Relaxed structures: Rb2Li4Ac2BiSb3

In Rb2Li4Ac2BiSb3, every Rb atom was replaced by Na, K or Cs. Each began in the structure of Rb2Li4Ac2BiSb3, and the atoms and the lattice relaxed within its symmetry.

Rb2Li4Ac2BiSb3 (Cm), relaxed in SOGGA (VASP):
{"group": "Cm", "cell": {"a": 20.348, "b": 4.823, "c": 8.348, "beta": 114.22}, "sites": [["Ac", "2a", 0.2491, 0, 0.2506], ["Ac", "2a", 0.2491, 0.5, 0.7475], ["Bi", "2a", 0.3568, 0, 0.0234], ["Li", "2a", 0.1306, 0.5, 0.2969], ["Li", "2a", 0.1331, 0, 0.8], ["Li", "2a", 0.3677, 0, 0.697], ["Li", "2a", 0.3681, 0.5, 0.2056], ["Rb", "2a", 0.0005, 0.5, 0.5033], ["Rb", "2a", 0.0006, 0, 0.9978], ["Sb", "2a", 0.1453, 0, 0.4786], ["Sb", "2a", 0.1458, 0.5, 0.979], ["Sb", "2a", 0.3534, 0.5, 0.5204]]}

Na2Li4Ac2BiSb3 (Cm), relaxed in PBEsol (our DFT code):
{"group": "Cm", "cell": {"a": 17.551, "b": 4.776, "c": 8.263, "beta": 118.06}, "sites": [["Ac", "2a", 0.2508, 0.5, 0.7529], ["Ac", "2a", 0.2514, 0, 0.2493], ["Bi", "2a", 0.122, 0.5, 0.2887], ["Li", "2a", 0.0743, 0, 0.4114], ["Li", "2a", 0.0748, 0.5, 0.9046], ["Li", "2a", 0.4233, 0, 0.0894], ["Li", "2a", 0.4244, 0.5, 0.5914], ["Na", "2a", 0.4996, 0, 0.5008], ["Na", "2a", 0.4998, 0.5, 0.9985], ["Sb", "2a", 0.1223, 0, 0.7892], ["Sb", "2a", 0.3783, 0, 0.7114], ["Sb", "2a", 0.379, 0.5, 0.2123]]}

Na2Li4Ac2BiSb3 (Cm), relaxed in r2SCAN (our DFT code):
{"group": "Cm", "cell": {"a": 17.798, "b": 4.821, "c": 8.343, "beta": 117.94}, "sites": [["Ac", "2a", 0.2507, 0.5, 0.7525], ["Ac", "2a", 0.2512, 0, 0.2495], ["Bi", "2a", 0.121, 0.5, 0.2878], ["Li", "2a", 0.0727, 0, 0.4095], ["Li", "2a", 0.0731, 0.5, 0.9032], ["Li", "2a", 0.4251, 0, 0.0912], ["Li", "2a", 0.4262, 0.5, 0.5932], ["Na", "2a", 0.4996, 0, 0.5007], ["Na", "2a", 0.4998, 0.5, 0.9987], ["Sb", "2a", 0.1213, 0, 0.7881], ["Sb", "2a", 0.3794, 0, 0.7125], ["Sb", "2a", 0.3798, 0.5, 0.2131]]}

Na2Li4Ac2BiSb3 (Cm), relaxed in SOGGA (VASP):
{"group": "Cm", "cell": {"a": 17.472, "b": 4.765, "c": 8.242, "beta": 118.12}, "sites": [["Ac", "2a", 0.2486, 0.5, 0.7507], ["Ac", "2a", 0.2493, 0, 0.2472], ["Bi", "2a", 0.3779, 0, 0.7112], ["Li", "2a", 0.0757, 0, 0.4087], ["Li", "2a", 0.0768, 0.5, 0.9107], ["Li", "2a", 0.4251, 0, 0.0951], ["Li", "2a", 0.4255, 0.5, 0.5886], ["Na", "2a", 0.0002, 0, 0.0014], ["Na", "2a", 0.0004, 0.5, 0.4992], ["Sb", "2a", 0.1211, 0, 0.7878], ["Sb", "2a", 0.1219, 0.5, 0.2888], ["Sb", "2a", 0.3776, 0.5, 0.2107]]}

K2Li4Ac2BiSb3 (Cm), relaxed in PBEsol (our DFT code):
{"group": "Cm", "cell": {"a": 19.687, "b": 4.81, "c": 8.326, "beta": 115.02}, "sites": [["Ac", "2a", 0.249, 0, 0.2473], ["Ac", "2a", 0.249, 0.5, 0.7508], ["Bi", "2a", 0.3627, 0, 0.6961], ["K", "2a", 0.0005, 0, 0.0039], ["K", "2a", 0.0007, 0.5, 0.4974], ["Li", "2a", 0.1195, 0.5, 0.953], ["Li", "2a", 0.1231, 0, 0.4562], ["Li", "2a", 0.378, 0, 0.0489], ["Li", "2a", 0.379, 0.5, 0.5412], ["Sb", "2a", 0.1393, 0, 0.806], ["Sb", "2a", 0.1399, 0.5, 0.3067], ["Sb", "2a", 0.3594, 0.5, 0.1924]]}

K2Li4Ac2BiSb3 (Cm), relaxed in r2SCAN (our DFT code):
{"group": "Cm", "cell": {"a": 20.086, "b": 4.847, "c": 8.391, "beta": 114.69}, "sites": [["Ac", "2a", 0.2508, 0, 0.2493], ["Ac", "2a", 0.2509, 0.5, 0.7524], ["Bi", "2a", 0.1367, 0.5, 0.3034], ["K", "2a", 0.4994, 0, 0.5019], ["K", "2a", 0.4996, 0.5, 0.9969], ["Li", "2a", 0.1206, 0, 0.4582], ["Li", "2a", 0.1213, 0.5, 0.9505], ["Li", "2a", 0.3779, 0.5, 0.5447], ["Li", "2a", 0.3806, 0, 0.0471], ["Sb", "2a", 0.1399, 0, 0.8068], ["Sb", "2a", 0.361, 0, 0.6942], ["Sb", "2a", 0.3614, 0.5, 0.1947]]}

K2Li4Ac2BiSb3 (Cm), relaxed in SOGGA (VASP):
{"group": "Cm", "cell": {"a": 19.53, "b": 4.806, "c": 8.318, "beta": 115.2}, "sites": [["Ac", "2a", 0.2509, 0, 0.2491], ["Ac", "2a", 0.2509, 0.5, 0.7527], ["Bi", "2a", 0.1372, 0.5, 0.3039], ["K", "2a", 0.4994, 0, 0.5028], ["K", "2a", 0.4995, 0.5, 0.9959], ["Li", "2a", 0.1206, 0, 0.4581], ["Li", "2a", 0.1216, 0.5, 0.951], ["Li", "2a", 0.3772, 0.5, 0.544], ["Li", "2a", 0.3812, 0, 0.0477], ["Sb", "2a", 0.1405, 0, 0.8075], ["Sb", "2a", 0.3601, 0, 0.6933], ["Sb", "2a", 0.3608, 0.5, 0.1941]]}

Cs2Li4Ac2BiSb3 (Cm), relaxed in PBEsol (our DFT code):
{"group": "Cm", "cell": {"a": 21.216, "b": 4.844, "c": 8.385, "beta": 113.27}, "sites": [["Ac", "2a", 0.249, 0, 0.2505], ["Ac", "2a", 0.2491, 0.5, 0.7477], ["Bi", "2a", 0.3523, 0, 0.0189], ["Cs", "2a", 0.0004, 0.5, 0.503], ["Cs", "2a", 0.0006, 0, 0.9978], ["Li", "2a", 0.1382, 0.5, 0.3045], ["Li", "2a", 0.1398, 0, 0.8067], ["Li", "2a", 0.3608, 0, 0.6897], ["Li", "2a", 0.3609, 0.5, 0.1987], ["Sb", "2a", 0.1498, 0, 0.4832], ["Sb", "2a", 0.1505, 0.5, 0.9835], ["Sb", "2a", 0.3487, 0.5, 0.5157]]}

Cs2Li4Ac2BiSb3 (Cm), relaxed in r2SCAN (our DFT code):
{"group": "Cm", "cell": {"a": 21.741, "b": 4.881, "c": 8.45, "beta": 112.86}, "sites": [["Ac", "2a", 0.2491, 0, 0.2503], ["Ac", "2a", 0.2493, 0.5, 0.7481], ["Bi", "2a", 0.3526, 0, 0.0191], ["Cs", "2a", 0.0004, 0.5, 0.5028], ["Cs", "2a", 0.0005, 0, 0.998], ["Li", "2a", 0.1371, 0.5, 0.3036], ["Li", "2a", 0.1384, 0, 0.8053], ["Li", "2a", 0.362, 0, 0.6909], ["Li", "2a", 0.3622, 0.5, 0.2], ["Sb", "2a", 0.1494, 0, 0.4829], ["Sb", "2a", 0.1499, 0.5, 0.983], ["Sb", "2a", 0.3491, 0.5, 0.5161]]}

Cs2Li4Ac2BiSb3 (Cm), relaxed in SOGGA (VASP):
{"group": "Cm", "cell": {"a": 21.071, "b": 4.84, "c": 8.377, "beta": 113.42}, "sites": [["Ac", "2a", 0.2491, 0, 0.2505], ["Ac", "2a", 0.2491, 0.5, 0.7477], ["Bi", "2a", 0.3521, 0, 0.0186], ["Cs", "2a", 0.0004, 0.5, 0.5032], ["Cs", "2a", 0.0006, 0, 0.9976], ["Li", "2a", 0.1388, 0.5, 0.3052], ["Li", "2a", 0.1405, 0, 0.8074], ["Li", "2a", 0.3601, 0, 0.6893], ["Li", "2a", 0.3601, 0.5, 0.1977], ["Sb", "2a", 0.15, 0, 0.4835], ["Sb", "2a", 0.1508, 0.5, 0.9838], ["Sb", "2a", 0.3485, 0.5, 0.5155]]}

K2Li4Ac2BiSb3 (Cm), held on the lattice of Rb2Li4Ac2BiSb3, relaxed in HSE06 (our DFT code):
{"group": "Cm", "cell": {"a": 20.895, "b": 4.847, "c": 8.391, "beta": 113.68}, "sites": [["Ac", "2a", 0.249, 0, 0.2503], ["Ac", "2a", 0.2492, 0.5, 0.748], ["Bi", "2a", 0.3591, 0, 0.0257], ["K", "2a", 0.0004, 0, 0.9986], ["K", "2a", 0.0008, 0.5, 0.5024], ["Li", "2a", 0.1269, 0.5, 0.2933], ["Li", "2a", 0.1285, 0, 0.7954], ["Li", "2a", 0.3719, 0, 0.7007], ["Li", "2a", 0.3724, 0.5, 0.2104], ["Sb", "2a", 0.1432, 0, 0.4766], ["Sb", "2a", 0.1432, 0.5, 0.9762], ["Sb", "2a", 0.3554, 0.5, 0.5224]]}

K2Li4Ac2BiSb3 (Cm), held on the lattice of Rb2Li4Ac2BiSb3, relaxed in PBEsol (our DFT code):
{"group": "Cm", "cell": {"a": 20.482, "b": 4.827, "c": 8.355, "beta": 114.07}, "sites": [["Ac", "2a", 0.249, 0, 0.2504], ["Ac", "2a", 0.2491, 0.5, 0.7476], ["Bi", "2a", 0.3592, 0, 0.0258], ["K", "2a", 0.0004, 0, 0.9982], ["K", "2a", 0.0008, 0.5, 0.5028], ["Li", "2a", 0.126, 0.5, 0.2924], ["Li", "2a", 0.128, 0, 0.795], ["Li", "2a", 0.3726, 0, 0.7012], ["Li", "2a", 0.3731, 0.5, 0.2113], ["Sb", "2a", 0.1432, 0, 0.4767], ["Sb", "2a", 0.1433, 0.5, 0.9763], ["Sb", "2a", 0.3553, 0.5, 0.5223]]}

K2Li4Ac2BiSb3 (Cm), held on the lattice of Rb2Li4Ac2BiSb3, relaxed in r2SCAN (our DFT code):
{"group": "Cm", "cell": {"a": 20.9, "b": 4.863, "c": 8.42, "beta": 113.75}, "sites": [["Ac", "2a", 0.249, 0, 0.2503], ["Ac", "2a", 0.2492, 0.5, 0.748], ["Bi", "2a", 0.3598, 0, 0.0264], ["K", "2a", 0.0003, 0, 0.9987], ["K", "2a", 0.0008, 0.5, 0.5023], ["Li", "2a", 0.1253, 0.5, 0.2918], ["Li", "2a", 0.1269, 0, 0.7938], ["Li", "2a", 0.3735, 0, 0.7023], ["Li", "2a", 0.374, 0.5, 0.2119], ["Sb", "2a", 0.1424, 0, 0.4759], ["Sb", "2a", 0.1424, 0.5, 0.9755], ["Sb", "2a", 0.3562, 0.5, 0.5231]]}

K2Li4Ac2BiSb3 (Cm), held on the lattice of Rb2Li4Ac2BiSb3, relaxed in SOGGA (VASP):
{"group": "Cm", "cell": {"a": 20.346, "b": 4.823, "c": 8.347, "beta": 114.22}, "sites": [["Ac", "2a", 0.249, 0, 0.2505], ["Ac", "2a", 0.2491, 0.5, 0.7476], ["Bi", "2a", 0.359, 0, 0.0256], ["K", "2a", 0.0004, 0, 0.998], ["K", "2a", 0.0007, 0.5, 0.503], ["Li", "2a", 0.1259, 0.5, 0.2924], ["Li", "2a", 0.1282, 0, 0.7951], ["Li", "2a", 0.3724, 0, 0.7014], ["Li", "2a", 0.373, 0.5, 0.2108], ["Sb", "2a", 0.1433, 0, 0.4767], ["Sb", "2a", 0.1435, 0.5, 0.9766], ["Sb", "2a", 0.3553, 0.5, 0.5223]]}
